Relaxed structures: Hf2TiCN2

In Hf2TiCN2, one Hf atom in 8 was replaced by Zr, Nb or Sn. All runs used one cell of 24 atoms, in which the atoms and the lattice relaxed.

Hf2TiCN2 (P-3m1), relaxed in r2SCAN (VASP):
{"group": "P-3m1", "cell": {"a": 3.174, "c": 7.697}, "sites": [["C", "1b", 0, 0, 0.5], ["Hf", "2d", "1/3", "2/3", 0.3278], ["N", "2d", "1/3", "2/3", 0.8444], ["Ti", "1a", 0, 0, 0]]}

Zr substituting for Hf in Hf2TiCN2 (P-3m1), 1 in 8, relaxed in r2SCAN (VASP):
{"group": "P3m1", "cell": {"a": 6.357, "c": 7.708}, "sites": [["C", "1c", "2/3", "1/3", 0.4998], ["C", "3d", 0.1676, 0.3352, 0.4984], ["Hf", "1b", "1/3", "2/3", 0.3272], ["Hf", "3d", 0.0001, 0.5, 0.672], ["Hf", "3d", 0.333, 0.1665, 0.3279], ["N", "1a", 0, 0, 0.1554], ["N", "1b", "1/3", "2/3", 0.8443], ["N", "3d", 0.3384, 0.1692, 0.8465], ["N", "3d", 0.5, 0.0001, 0.1557], ["Ti", "1c", "2/3", "1/3", 0.999], ["Ti", "3d", 0.1667, 0.3333, 0.9997], ["Zr", "1a", 0, 0, 0.6736]]}

Zr substituting for Hf in Hf2TiCN2 (P-3m1), 1 in 8, relaxed in PBEsol (VASP):
{"group": "P3m1", "cell": {"a": 6.319, "c": 7.659}, "sites": [["C", "1c", "2/3", "1/3", 0.4999], ["C", "3d", 0.1675, 0.3349, 0.4986], ["Hf", "1b", "1/3", "2/3", 0.3264], ["Hf", "3d", 0, 0.5, 0.6728], ["Hf", "3d", 0.3331, 0.1665, 0.3271], ["N", "1a", 0, 0, 0.1543], ["N", "1b", "1/3", "2/3", 0.8454], ["N", "3d", 0, 0.5, 0.1546], ["N", "3d", 0.3377, 0.1688, 0.8474], ["Ti", "1c", "2/3", "1/3", 0.9993], ["Ti", "3d", 0.1666, 0.3333, 0.9998], ["Zr", "1a", 0, 0, 0.6741]]}

Nb substituting for Hf in Hf2TiCN2 (P-3m1), 1 in 8, relaxed in r2SCAN (VASP):
{"group": "P3m1", "cell": {"a": 6.331, "c": 7.679}, "sites": [["C", "1c", "2/3", "1/3", 0.5004], ["C", "3d", 0.1657, 0.3314, 0.5009], ["Hf", "1b", "1/3", "2/3", 0.3304], ["Hf", "3d", 0.3326, 0.1663, 0.3285], ["Hf", "3d", 0.5004, 0.0009, 0.6742], ["N", "1a", 0, 0, 0.1561], ["N", "1b", "1/3", "2/3", 0.8444], ["N", "3d", 0.3351, 0.1676, 0.8454], ["N", "3d", 0.5003, 0.0005, 0.1553], ["Nb", "1a", 0, 0, 0.666], ["Ti", "1c", "2/3", "1/3", 0.0003], ["Ti", "3d", 0.1633, 0.3266, 0.9965]]}

Nb substituting for Hf in Hf2TiCN2 (P-3m1), 1 in 8, relaxed in PBEsol (VASP):
{"group": "P3m1", "cell": {"a": 6.292, "c": 7.627}, "sites": [["C", "1c", "2/3", "1/3", 0.5004], ["C", "3d", 0.1653, 0.3305, 0.5015], ["Hf", "1b", "1/3", "2/3", 0.3297], ["Hf", "3d", 0.3329, 0.1664, 0.3273], ["Hf", "3d", 0.5005, 0.001, 0.6749], ["N", "1a", 0, 0, 0.1549], ["N", "1b", "1/3", "2/3", 0.8457], ["N", "3d", 0.3332, 0.1666, 0.8456], ["N", "3d", 0.5001, 0.0002, 0.1541], ["Nb", "1a", 0, 0, 0.6669], ["Ti", "1c", "2/3", "1/3", 0.0002], ["Ti", "3d", 0.1638, 0.3276, 0.9972]]}

Sn substituting for Hf in Hf2TiCN2 (P-3m1), 1 in 8, relaxed in r2SCAN (VASP):
{"group": "P3m1", "cell": {"a": 6.356, "c": 7.732}, "sites": [["C", "1c", "2/3", "1/3", 0.5018], ["C", "3d", 0.1686, 0.3372, 0.4997], ["Hf", "1b", "1/3", "2/3", 0.3241], ["Hf", "3d", 0.3365, 0.1683, 0.3245], ["Hf", "3d", 0.5, 0.0001, 0.6738], ["N", "1a", 0, 0, 0.1564], ["N", "1b", "1/3", "2/3", 0.8436], ["N", "3d", 0.0013, 0.5006, 0.1564], ["N", "3d", 0.3305, 0.1652, 0.8452], ["Sn", "1a", 0, 0, 0.6566], ["Ti", "1c", "2/3", "1/3", 0.01], ["Ti", "3d", 0.1677, 0.3354, 0.0029]]}

Sn substituting for Hf in Hf2TiCN2 (P-3m1), 1 in 8, relaxed in PBEsol (VASP):
{"group": "P3m1", "cell": {"a": 6.317, "c": 7.69}, "sites": [["C", "1c", "2/3", "1/3", 0.5016], ["C", "3d", 0.169, 0.338, 0.4992], ["Hf", "1b", "1/3", "2/3", 0.3234], ["Hf", "3d", 0.3364, 0.1682, 0.3239], ["Hf", "3d", 0.5001, 0.0001, 0.6749], ["N", "1a", 0, 0, 0.1552], ["N", "1b", "1/3", "2/3", 0.8451], ["N", "3d", 0.0009, 0.5004, 0.1552], ["N", "3d", 0.3312, 0.1656, 0.8472], ["Sn", "1a", 0, 0, 0.6556], ["Ti", "1c", "2/3", "1/3", 0.0094], ["Ti", "3d", 0.1676, 0.3353, 0.0028]]}
